Relaxed structures: WS2

In a sheet of WS2, every S atom was replaced by Se or Te. Each began in the structure of WS2, and the atoms and the in-plane lattice relaxed within its symmetry.

A sheet of WTe2, relaxed in PBE (Quantum ESPRESSO):
3
Lattice="3.5674 0 0 -1.7837 3.0895 0 0 0 16.6237" pbc="T T F"
Te 1.784 1.03 6.493
W 0 2.06 8.312
Te 1.784 1.03 10.131

A sheet of WSe2, held on the lattice of WS2, relaxed in PBE (Quantum ESPRESSO):
3
Lattice="3.1862 0 0 -1.5931 2.7594 0 0 0 16.1479" pbc="T T F"
Se 1.593 0.92 6.342
W 0 1.84 8.074
Se 1.593 0.92 9.806
